Relaxed structures: CsK3

In CsK3, every Cs atom was replaced by Sb or Ba. Each began in the structure of CsK3, and the atoms and the lattice relaxed within its symmetry.

CsK3 (Fm-3m), relaxed in PBE (Quantum ESPRESSO) (doubtful):
{"group": "Fm-3m", "cell": {"a": 10.894}, "sites": [["Cs", "4a", 0, 0, 0], ["K", "4b", 0, 0, 0.5], ["K", "8c", 0.25, 0.25, 0.25]]}

CsK3 (Fm-3m), relaxed in PW91 (GPAW):
{"group": "Fm-3m", "cell": {"a": 10.921}, "sites": [["Cs", "4a", 0, 0, 0], ["K", "4b", 0, 0, 0.5], ["K", "8c", 0.25, 0.25, 0.25]]}

CsK3 (Fm-3m), relaxed in PBE+D4 (CP2K):
{"group": "Fm-3m", "cell": {"a": 11.026}, "sites": [["Cs", "4a", 0, 0, 0], ["K", "4b", 0, 0, 0.5], ["K", "8c", 0.25, 0.25, 0.25]]}

SbK3 (Fm-3m), relaxed in PBE (Quantum ESPRESSO):
{"group": "Fm-3m", "cell": {"a": 8.502}, "sites": [["K", "4b", 0, 0, 0.5], ["K", "8c", 0.25, 0.25, 0.25], ["Sb", "4a", 0, 0, 0]]}

SbK3 (Fm-3m), relaxed in PBE+D4 (CP2K):
{"group": "Fm-3m", "cell": {"a": 8.5}, "sites": [["K", "4b", 0, 0, 0.5], ["K", "8c", 0.25, 0.25, 0.25], ["Sb", "4a", 0, 0, 0]]}

BaK3 (Fm-3m), unstable to distortion according to a learned potential, relaxed in PBE (Quantum ESPRESSO) (doubtful):
{"group": "Fm-3m", "cell": {"a": 10.388}, "sites": [["Ba", "4a", 0, 0, 0], ["K", "4b", 0, 0, 0.5], ["K", "8c", 0.25, 0.25, 0.25]]}

BaK3 (Fm-3m), unstable to distortion according to a learned potential, relaxed in PW91 (GPAW):
{"group": "Fm-3m", "cell": {"a": 10.408}, "sites": [["Ba", "4a", 0, 0, 0], ["K", "4b", 0, 0, 0.5], ["K", "8c", 0.25, 0.25, 0.25]]}

BaK3 (Fm-3m), unstable to distortion according to a learned potential, relaxed in r2SCAN (VASP):
{"group": "Fm-3m", "cell": {"a": 10.593}, "sites": [["Ba", "4a", 0, 0, 0], ["K", "4b", 0, 0, 0.5], ["K", "8c", 0.25, 0.25, 0.25]]}

BaK3 (Fm-3m), unstable to distortion according to a learned potential, relaxed in PBE+D4 (CP2K):
{"group": "Fm-3m", "cell": {"a": 10.413}, "sites": [["Ba", "4a", 0, 0, 0], ["K", "4b", 0, 0, 0.5], ["K", "8c", 0.25, 0.25, 0.25]]}
